Monoclinic PtPd4CoSi3 from first principles

This crystal was built from PtPd4NiSi3 (Pm; itself made from Pd2Si by substitution) by replacing Ni by Co.

Method
Structure relaxed by PBEsol in the program GPAW. Also run on that structure: r2SCAN (VASP).

Computing times, on virtual CPUs of a shared server
Method | k-points | One run
PBEsol (GPAW) | 5×9×5 | 3.8 min on 8 CPUs
r2SCAN (VASP) | 5×9×5 | not given
One run is the wall time to compute the 9-atom cell from scratch, at fixed geometry with those k-points, plus any analysis of its bands, orbitals and charges, which differs between methods.

The density of states is a broadened average over interpolated bands, and can be 20% or more from the value at the Fermi level itself. The spins were started parallel, and another order may lie lower.

Structure
data_PtPd4CoSi3
_symmetry_space_group_name_H-M 'Pm'
_symmetry_Int_Tables_number 6
_cell_length_a 6.39
_cell_length_b 3.394
_cell_length_c 6.456
_cell_angle_alpha 90
_cell_angle_beta 118.97
_cell_angle_gamma 90
loop_
_atom_site_label
_atom_site_fract_x
_atom_site_fract_y
_atom_site_fract_z
Si1 0.6716 0 0.3436
Si2 0.3386 0 0.6624
Si3 0.9944 0.5 0.9954
Co1 0.612 0.5 0.6156
Pd1 0.7297 0 0.9947
Pd2 0.2744 0 0.271
Pd3 0.9988 0 0.7358
Pd4 0.3895 0.5 0.9942
Pt1 0.9911 0.5 0.3873

Properties
Method | Formation energy (eV/atom) | Spin moment per atom (μB) | Volume per atom (Å³) | Density of states at E_F (states/eV per atom)
PBEsol | −0.589 | 0.09 | 13.61 | 0.46
r2SCAN | n/a | 0.15 | n/a | 0.18

It has no band gap in PBEsol. The machine-learned potential SevenNet-0 has no result, as it relaxes the crystal to another structure.